Relaxed structures: Nb3Ir

The amount of Lu in Nb3Ir was varied, by putting it in place of one Ir atom in cells of 64, 32 and 16 atoms. In each cell the atoms and the lattice relaxed.

Nb3Ir (Pm-3n), relaxed in r2SCAN+D3(BJ)-ATM+SOC (our DFT code):
{"group": "Pm-3n", "cell": {"a": 5.135}, "sites": [["Ir", "2a", 0, 0, 0], ["Nb", "6c", 0, 0.5, 0.25]]}

Nb3Ir (Pm-3n), relaxed in vdW-DF2 (SIESTA):
{"group": "Pm-3n", "cell": {"a": 5.273}, "sites": [["Ir", "2a", 0, 0, 0], ["Nb", "6c", 0, 0.5, 0.25]]}

Lu substituting for Ir in Nb3Ir (Pm-3n), 6.25% Lu, relaxed in r2SCAN (our DFT code):
{"group": "Pm-3", "cell": {"a": 10.325}, "sites": [["Ir", "1b", 0.5, 0.5, 0.5], ["Ir", "3c", 0, 0.5, 0.5], ["Ir", "3d", 0, 0, 0.5], ["Ir", "8i", 0.251, 0.251, 0.251], ["Lu", "1a", 0, 0, 0], ["Nb", "12j", 0, 0.251, 0.3767], ["Nb", "12j", 0, 0.2557, 0.1295], ["Nb", "12k", 0.1255, 0.5, 0.2493], ["Nb", "12k", 0.2502, 0.3756, 0.5]]}

Lu substituting for Ir in Nb3Ir (Pm-3n), 6.25% Lu, relaxed in PBEsol (our DFT code):
{"group": "Pm-3", "cell": {"a": 10.249}, "sites": [["Ir", "1b", 0.5, 0.5, 0.5], ["Ir", "3c", 0, 0.5, 0.5], ["Ir", "3d", 0, 0, 0.5], ["Ir", "8i", 0.2508, 0.2508, 0.2508], ["Lu", "1a", 0, 0, 0], ["Nb", "12j", 0, 0.2508, 0.3764], ["Nb", "12j", 0, 0.256, 0.1291], ["Nb", "12k", 0.1256, 0.5, 0.2493], ["Nb", "12k", 0.2501, 0.3756, 0.5]]}

Lu substituting for Ir in Nb3Ir (Pm-3n), 6.25% Lu, relaxed in r2SCAN+D3(BJ)-ATM+SOC (our DFT code):
{"group": "Pm-3", "cell": {"a": 10.297}, "sites": [["Ir", "1b", 0.5, 0.5, 0.5], ["Ir", "3c", 0, 0.5, 0.5], ["Ir", "3d", 0, 0, 0.5], ["Ir", "8i", 0.251, 0.251, 0.251], ["Lu", "1a", 0, 0, 0], ["Nb", "12j", 0, 0.251, 0.3767], ["Nb", "12j", 0, 0.2554, 0.1294], ["Nb", "12k", 0.1255, 0.5, 0.2494], ["Nb", "12k", 0.2502, 0.3756, 0.5]]}

Lu substituting for Ir in Nb3Ir (Pm-3n), 6.25% Lu, relaxed in HSE06 (our DFT code):
{"group": "Pm-3", "cell": {"a": 10.283}, "sites": [["Ir", "1b", 0.5, 0.5, 0.5], ["Ir", "3c", 0, 0.5, 0.5], ["Ir", "3d", 0, 0, 0.5], ["Ir", "8i", 0.2513, 0.2513, 0.2513], ["Lu", "1a", 0, 0, 0], ["Nb", "12j", 0, 0.2512, 0.3771], ["Nb", "12j", 0, 0.2554, 0.1299], ["Nb", "12k", 0.1255, 0.5, 0.2492], ["Nb", "12k", 0.2503, 0.3757, 0.5]]}

Lu substituting for Ir in Nb3Ir (Pm-3n), 12.5% Lu, relaxed in r2SCAN (our DFT code):
{"group": "Im-3", "cell": {"a": 10.355}, "sites": [["Ir", "6b", 0, 0, 0.5], ["Ir", "8c", 0.25, 0.25, 0.25], ["Lu", "2a", 0, 0, 0], ["Nb", "24g", 0, 0.1287, 0.2552], ["Nb", "24g", 0, 0.3762, 0.2512]]}

Lu substituting for Ir in Nb3Ir (Pm-3n), 12.5% Lu, relaxed in PBEsol (our DFT code):
{"group": "Im-3", "cell": {"a": 10.277}, "sites": [["Ir", "6b", 0, 0, 0.5], ["Ir", "8c", 0.25, 0.25, 0.25], ["Lu", "2a", 0, 0, 0], ["Nb", "24g", 0, 0.1282, 0.2558], ["Nb", "24g", 0, 0.3759, 0.2511]]}

Lu substituting for Ir in Nb3Ir (Pm-3n), 12.5% Lu, relaxed in r2SCAN+D3(BJ)-ATM+SOC (our DFT code):
{"group": "Im-3", "cell": {"a": 10.326}, "sites": [["Ir", "6b", 0, 0, 0.5], ["Ir", "8c", 0.25, 0.25, 0.25], ["Lu", "2a", 0, 0, 0], ["Nb", "24g", 0, 0.1286, 0.2549], ["Nb", "24g", 0, 0.3762, 0.2512]]}

Lu substituting for Ir in Nb3Ir (Pm-3n), 12.5% Lu, relaxed in HSE06 (our DFT code):
{"group": "Im-3", "cell": {"a": 10.315}, "sites": [["Ir", "6b", 0, 0, 0.5], ["Ir", "8c", 0.25, 0.25, 0.25], ["Lu", "2a", 0, 0, 0], ["Nb", "24g", 0, 0.1292, 0.2548], ["Nb", "24g", 0, 0.3766, 0.2516]]}

Lu substituting for Ir in Nb3Ir (Pm-3n), 25% Lu, relaxed in r2SCAN (our DFT code):
{"group": "Fm-3", "cell": {"a": 10.414}, "sites": [["Ir", "4b", 0, 0, 0.5], ["Ir", "8c", 0.25, 0.25, 0.25], ["Lu", "4a", 0, 0, 0], ["Nb", "48h", 0, 0.2432, 0.373]]}

Lu substituting for Ir in Nb3Ir (Pm-3n), 25% Lu, relaxed in PBEsol (our DFT code):
{"group": "Fm-3", "cell": {"a": 10.333}, "sites": [["Ir", "4b", 0, 0, 0.5], ["Ir", "8c", 0.25, 0.25, 0.25], ["Lu", "4a", 0, 0, 0], ["Nb", "48h", 0, 0.243, 0.373]]}

Lu substituting for Ir in Nb3Ir (Pm-3n), 25% Lu, relaxed in r2SCAN+D3(BJ)-ATM+SOC (our DFT code):
{"group": "Fm-3", "cell": {"a": 10.383}, "sites": [["Ir", "4b", 0, 0, 0.5], ["Ir", "8c", 0.25, 0.25, 0.25], ["Lu", "4a", 0, 0, 0], ["Nb", "48h", 0, 0.2435, 0.3731]]}

Lu substituting for Ir in Nb3Ir (Pm-3n), 25% Lu, relaxed in HSE06 (our DFT code):
{"group": "Fm-3", "cell": {"a": 10.376}, "sites": [["Ir", "4b", 0, 0, 0.5], ["Ir", "8c", 0.25, 0.25, 0.25], ["Lu", "4a", 0, 0, 0], ["Nb", "48h", 0, 0.243, 0.3731]]}

Lu substituting for Ir in Nb3Ir (Pm-3n), 25% Lu, relaxed in vdW-DF2 (SIESTA):
{"group": "Fm-3", "cell": {"a": 10.673}, "sites": [["Ir", "4b", 0, 0, 0.5], ["Ir", "8c", 0.25, 0.25, 0.25], ["Lu", "4a", 0, 0, 0], ["Nb", "48h", 0, 0.2426, 0.3733]]}
